Relaxed structures: CdInAlO4

In CdInAlO4, one O atom in 16 (next to 1 Al, 1 Cd and 2 In) was replaced by N or P. All runs used one cell of 28 atoms, in which the atoms and the lattice relaxed.

CdInAlO4 (Imma), relaxed in r2SCAN (VASP):
{"group": "Imma", "cell": {"a": 6.009, "b": 6.37, "c": 8.888}, "sites": [["Al", "4d", 0.25, 0.25, 0.75], ["Cd", "4e", 0, 0.25, 0.3687], ["In", "4a", 0, 0, 0], ["O", "8h", 0, 0.0484, 0.7555], ["O", "8i", 0.2354, 0.25, 0.9656]]}

N substituting for O (next to 1 Al, 1 Cd and 2 In) in CdInAlO4 (Imma), 1 in 16, spin-polarized, relaxed in r2SCAN (VASP):
28
Lattice="-5.9739 0 0.0109 0 -6.4035 0 -0.0158 0 8.927" pbc="T T T"
In -0.002 -3.2 -0.001
In -0.002 -0.002 -0.001
O -4.561 -4.803 0.301
O -1.405 -4.803 0.295
Cd -2.98 -1.601 1.186
O -5.975 -6.093 2.181
Al -4.461 -4.803 2.202
Al -1.488 -4.803 2.223
O -5.975 -3.512 2.181
O -2.96 -6.092 2.272
O -2.96 -3.513 2.272
Cd -0.017 -1.601 3.286
N -4.41 -4.803 4.157
O -1.587 -4.803 4.174
In -3.021 -3.187 4.477
In -3.021 -0.014 4.477
O -4.43 -1.601 4.799
O -1.609 -1.601 4.769
Cd -5.961 -4.803 5.684
O -2.995 -2.881 6.665
Al -4.495 -1.601 6.714
Al -1.515 -1.601 6.708
O -2.995 -0.321 6.665
O -0.022 -2.887 6.755
O -0.022 -0.314 6.755
Cd -3 -4.803 7.731
O -4.582 -1.601 8.635
O -1.42 -1.601 8.63

N substituting for O (next to 1 Al, 1 Cd and 2 In) in CdInAlO4 (Imma), 1 in 16, spin-polarized, relaxed in PBE (VASP):
28
Lattice="-6.0694 0 0.0107 0 -6.4451 0 -0.0156 0 9.0299" pbc="T T T"
O -4.638 -4.834 0.311
O -1.429 -4.834 0.303
Cd -3.03 -1.611 1.185
O -0.005 -6.139 2.193
Al -4.539 -4.834 2.237
Al -1.512 -4.834 2.25
O -0.005 -3.529 2.193
O -3.01 -6.135 2.3
O -3.01 -3.532 2.3
Cd -0.021 -1.611 3.337
N -4.474 -4.834 4.205
O -1.596 -4.834 4.217
In -3.062 -3.221 4.533
In -3.062 -0.001 4.533
O -4.494 -1.611 4.849
O -1.642 -1.611 4.826
Cd -6.03 -4.834 5.714
O -3.045 -2.901 6.743
O -3.045 -0.322 6.743
O -0.024 -2.909 6.831
Al -4.57 -1.611 6.792
Al -1.541 -1.611 6.788
O -0.024 -0.314 6.831
Cd -3.05 -4.834 7.84
O -4.656 -1.611 8.731
O -1.443 -1.611 8.727
In -0.019 -3.221 9.028
In -0.019 -0.001 9.028

P substituting for O (next to 1 Al, 1 Cd and 2 In) in CdInAlO4 (Imma), 1 in 16, relaxed in r2SCAN (VASP):
28
Lattice="-6.0111 0 0.0036 0 -6.4237 0 -0.0049 0 9.1637" pbc="T T T"
In -0.015 -3.183 0
In -0.015 -0.029 0
O -4.595 -4.818 0.231
O -1.409 -4.818 0.256
Cd -3.011 -1.606 1.199
O -6.009 -6.141 2.137
Al -4.427 -4.818 2.077
O -6.009 -3.495 2.137
Al -1.477 -4.818 2.222
O -2.96 -6.099 2.285
O -2.96 -3.536 2.285
Cd -5.936 -1.606 3.375
O -1.536 -4.818 4.222
P -4.734 -4.818 4.421
In -2.916 -3.18 4.593
In -2.916 -0.032 4.593
O -4.392 -1.606 4.933
O -1.535 -1.606 4.889
Cd -0.326 -4.818 6.179
O -2.957 -2.875 6.839
O -2.957 -0.337 6.839
Al -4.485 -1.606 6.894
O -0.036 -2.85 7.001
Al -1.515 -1.606 6.952
O -0.036 -0.362 7.001
Cd -3.021 -4.818 7.906
O -4.58 -1.606 8.832
O -1.442 -1.606 8.878

P substituting for O (next to 1 Al, 1 Cd and 2 In) in CdInAlO4 (Imma), 1 in 16, relaxed in PBE (VASP):
28
Lattice="-6.0858 0 0.0069 0 -6.4805 0 -0.01 0 9.2844" pbc="T T T"
In -0.019 -3.21 0.004
In -0.019 -0.03 0.004
O -4.65 -4.86 0.231
O -1.423 -4.86 0.267
Cd -3.049 -1.62 1.21
Al -4.466 -4.86 2.088
O -6.083 -6.197 2.17
O -6.083 -3.524 2.17
O -2.994 -6.153 2.313
Al -1.492 -4.86 2.257
O -2.994 -3.568 2.313
Cd -6.02 -1.62 3.433
O -1.552 -4.86 4.283
P -4.797 -4.86 4.44
In -2.959 -3.212 4.665
In -2.959 -0.028 4.665
O -4.461 -1.62 5.007
O -1.567 -1.62 4.957
Cd -0.278 -4.86 6.244
O -3.009 -2.901 6.934
O -3.009 -0.339 6.934
Al -4.551 -1.62 6.991
O -0.049 -2.877 7.096
Al -1.547 -1.62 7.051
O -0.049 -0.363 7.096
Cd -3.051 -4.86 8.023
O -4.646 -1.62 8.951
O -1.47 -1.62 8.994
